Relaxed structures: Sn4C2TeSe

In Sn4C2TeSe, every C atom was replaced by B, N or Si. Each began in the structure of Sn4C2TeSe, and the atoms and the lattice relaxed within its symmetry.

Sn4C2TeSe (P-6m2), relaxed in MS1 (VASP):
{"group": "P-6m2", "cell": {"a": 3.713, "c": 13.499}, "sites": [["C", "2h", "1/3", "2/3", 0.2561], ["Se", "1b", 0, 0, 0.5], ["Sn", "2g", 0, 0, 0.1631], ["Sn", "2i", "2/3", "1/3", 0.3519], ["Te", "1e", "2/3", "1/3", 0]]}

Sn4C2TeSe (P-6m2), relaxed in HSE12 (our DFT code):
{"group": "P-6m2", "cell": {"a": 3.712, "c": 13.308}, "sites": [["C", "2h", "1/3", "2/3", 0.2561], ["Se", "1b", 0, 0, 0.5], ["Sn", "2g", 0, 0, 0.1618], ["Sn", "2i", "2/3", "1/3", 0.3516], ["Te", "1e", "2/3", "1/3", 0]]}

Sn4B2TeSe (P-6m2), relaxed in PBEsol (our DFT code):
{"group": "P-6m2", "cell": {"a": 3.705, "c": 13.625}, "sites": [["B", "2h", "1/3", "2/3", 0.2579], ["Se", "1b", 0, 0, 0.5], ["Sn", "2g", 0, 0, 0.1693], ["Sn", "2i", "2/3", "1/3", 0.3531], ["Te", "1e", "2/3", "1/3", 0]]}

Sn4B2TeSe (P-6m2), relaxed in MS1 (VASP):
{"group": "P-6m2", "cell": {"a": 3.722, "c": 13.658}, "sites": [["B", "2h", "1/3", "2/3", 0.2574], ["Se", "1b", 0, 0, 0.5], ["Sn", "2g", 0, 0, 0.1683], ["Sn", "2i", "2/3", "1/3", 0.3525], ["Te", "1e", "2/3", "1/3", 0]]}

Sn4B2TeSe (P-6m2), relaxed in HSE06 (our DFT code):
{"group": "P-6m2", "cell": {"a": 3.724, "c": 13.618}, "sites": [["B", "2h", "1/3", "2/3", 0.2574], ["Se", "1b", 0, 0, 0.5], ["Sn", "2g", 0, 0, 0.1688], ["Sn", "2i", "2/3", "1/3", 0.3523], ["Te", "1e", "2/3", "1/3", 0]]}

Sn4B2TeSe (P-6m2), relaxed in HSE12 (our DFT code):
{"group": "P-6m2", "cell": {"a": 3.717, "c": 13.586}, "sites": [["B", "2h", "1/3", "2/3", 0.2574], ["Se", "1b", 0, 0, 0.5], ["Sn", "2g", 0, 0, 0.1689], ["Sn", "2i", "2/3", "1/3", 0.3522], ["Te", "1e", "2/3", "1/3", 0]]}

Sn4B2TeSe (P-6m2), relaxed in LDA (CP2K):
{"group": "P-6m2", "cell": {"a": 3.681, "c": 13.556}, "sites": [["B", "2h", "1/3", "2/3", 0.2579], ["Se", "1b", 0, 0, 0.5], ["Sn", "2g", 0, 0, 0.1714], ["Sn", "2i", "2/3", "1/3", 0.3535], ["Te", "1e", "2/3", "1/3", 0]]}

Sn4N2TeSe (P-6m2), unstable to distortion according to a learned potential, relaxed in PBEsol (our DFT code):
{"group": "P-6m2", "cell": {"a": 3.684, "c": 13.749}, "sites": [["N", "2h", "1/3", "2/3", 0.2705], ["Se", "1b", 0, 0, 0.5], ["Sn", "2g", 0, 0, 0.1656], ["Sn", "2i", "2/3", "1/3", 0.356], ["Te", "1e", "2/3", "1/3", 0]]}

Sn4N2TeSe (P-6m2), unstable to distortion according to a learned potential, relaxed in MS1 (VASP):
{"group": "P-6m2", "cell": {"a": 3.706, "c": 13.758}, "sites": [["N", "2h", "1/3", "2/3", 0.2715], ["Se", "1b", 0, 0, 0.5], ["Sn", "2g", 0, 0, 0.1645], ["Sn", "2i", "2/3", "1/3", 0.3554], ["Te", "1e", "2/3", "1/3", 0]]}

Sn4N2TeSe (P-6m2), unstable to distortion according to a learned potential, relaxed in HSE06 (our DFT code):
{"group": "P-6m2", "cell": {"a": 3.727, "c": 13.607}, "sites": [["N", "2h", "1/3", "2/3", 0.2735], ["Se", "1b", 0, 0, 0.5], ["Sn", "2g", 0, 0, 0.163], ["Sn", "2i", "2/3", "1/3", 0.3555], ["Te", "1e", "2/3", "1/3", 0]]}

Sn4N2TeSe (P-6m2), unstable to distortion according to a learned potential, relaxed in HSE12 (our DFT code):
{"group": "P-6m2", "cell": {"a": 3.723, "c": 13.558}, "sites": [["N", "2h", "1/3", "2/3", 0.275], ["Se", "1b", 0, 0, 0.5], ["Sn", "2g", 0, 0, 0.1625], ["Sn", "2i", "2/3", "1/3", 0.3556], ["Te", "1e", "2/3", "1/3", 0]]}

Sn4N2TeSe (P-6m2), unstable to distortion according to a learned potential, relaxed in LDA (CP2K):
{"group": "P-6m2", "cell": {"a": 3.682, "c": 13.614}, "sites": [["N", "2h", "1/3", "2/3", 0.2699], ["Se", "1b", 0, 0, 0.5], ["Sn", "2g", 0, 0, 0.1651], ["Sn", "2i", "2/3", "1/3", 0.3565], ["Te", "1e", "2/3", "1/3", 0]]}

Sn4Si2TeSe (P-6m2), relaxed in PBEsol (our DFT code):
{"group": "P-6m2", "cell": {"a": 4.03, "c": 13.888}, "sites": [["Se", "1b", 0, 0, 0.5], ["Si", "2h", "1/3", "2/3", 0.2556], ["Sn", "2g", 0, 0, 0.1505], ["Sn", "2i", "2/3", "1/3", 0.3628], ["Te", "1e", "2/3", "1/3", 0]]}

Sn4Si2TeSe (P-6m2), relaxed in MS1 (VASP):
{"group": "P-6m2", "cell": {"a": 4.053, "c": 13.886}, "sites": [["Se", "1b", 0, 0, 0.5], ["Si", "2h", "1/3", "2/3", 0.2547], ["Sn", "2g", 0, 0, 0.1504], ["Sn", "2i", "2/3", "1/3", 0.3613], ["Te", "1e", "2/3", "1/3", 0]]}

Sn4Si2TeSe (P-6m2), relaxed in HSE06 (our DFT code):
{"group": "P-6m2", "cell": {"a": 4.057, "c": 13.897}, "sites": [["Se", "1b", 0, 0, 0.5], ["Si", "2h", "1/3", "2/3", 0.2545], ["Sn", "2g", 0, 0, 0.1513], ["Sn", "2i", "2/3", "1/3", 0.3613], ["Te", "1e", "2/3", "1/3", 0]]}

Sn4Si2TeSe (P-6m2), relaxed in HSE12 (our DFT code):
{"group": "P-6m2", "cell": {"a": 4.049, "c": 13.874}, "sites": [["Se", "1b", 0, 0, 0.5], ["Si", "2h", "1/3", "2/3", 0.2544], ["Sn", "2g", 0, 0, 0.1514], ["Sn", "2i", "2/3", "1/3", 0.3612], ["Te", "1e", "2/3", "1/3", 0]]}

Sn4Si2TeSe (P-6m2), relaxed in LDA (CP2K):
{"group": "P-6m2", "cell": {"a": 4.004, "c": 13.767}, "sites": [["Se", "1b", 0, 0, 0.5], ["Si", "2h", "1/3", "2/3", 0.2558], ["Sn", "2g", 0, 0, 0.1515], ["Sn", "2i", "2/3", "1/3", 0.3621], ["Te", "1e", "2/3", "1/3", 0]]}

Sn4B2TeSe (P-6m2), held on the lattice of Sn4C2TeSe, relaxed in r2SCAN (our DFT code):
{"group": "P-6m2", "cell": {"a": 3.745, "c": 13.388}, "sites": [["B", "2h", "1/3", "2/3", 0.2575], ["Se", "1b", 0, 0, 0.5], ["Sn", "2g", 0, 0, 0.1667], ["Sn", "2i", "2/3", "1/3", 0.352], ["Te", "1e", "2/3", "1/3", 0]]}

Sn4B2TeSe (P-6m2), held on the lattice of Sn4C2TeSe, relaxed in PBEsol (our DFT code):
{"group": "P-6m2", "cell": {"a": 3.684, "c": 13.501}, "sites": [["B", "2h", "1/3", "2/3", 0.2579], ["Se", "1b", 0, 0, 0.5], ["Sn", "2g", 0, 0, 0.1685], ["Sn", "2i", "2/3", "1/3", 0.353], ["Te", "1e", "2/3", "1/3", 0]]}

Sn4B2TeSe (P-6m2), held on the lattice of Sn4C2TeSe, relaxed in MS1 (VASP):
{"group": "P-6m2", "cell": {"a": 3.713, "c": 13.497}, "sites": [["B", "2h", "1/3", "2/3", 0.2574], ["Se", "1b", 0, 0, 0.5], ["Sn", "2g", 0, 0, 0.1678], ["Sn", "2i", "2/3", "1/3", 0.3522], ["Te", "1e", "2/3", "1/3", 0]]}

Sn4B2TeSe (P-6m2), held on the lattice of Sn4C2TeSe, relaxed in HSE06 (our DFT code):
{"group": "P-6m2", "cell": {"a": 3.719, "c": 13.343}, "sites": [["B", "2h", "1/3", "2/3", 0.2572], ["Se", "1b", 0, 0, 0.5], ["Sn", "2g", 0, 0, 0.1673], ["Sn", "2i", "2/3", "1/3", 0.3519], ["Te", "1e", "2/3", "1/3", 0]]}

Sn4B2TeSe (P-6m2), held on the lattice of Sn4C2TeSe, relaxed in HSE12 (our DFT code):
{"group": "P-6m2", "cell": {"a": 3.711, "c": 13.315}, "sites": [["B", "2h", "1/3", "2/3", 0.2573], ["Se", "1b", 0, 0, 0.5], ["Sn", "2g", 0, 0, 0.1671], ["Sn", "2i", "2/3", "1/3", 0.3517], ["Te", "1e", "2/3", "1/3", 0]]}

Sn4B2TeSe (P-6m2), held on the lattice of Sn4C2TeSe, relaxed in LDA (CP2K):
{"group": "P-6m2", "cell": {"a": 3.659, "c": 13.416}, "sites": [["B", "2h", "1/3", "2/3", 0.2578], ["Se", "1b", 0, 0, 0.5], ["Sn", "2g", 0, 0, 0.1705], ["Sn", "2i", "2/3", "1/3", 0.3532], ["Te", "1e", "2/3", "1/3", 0]]}
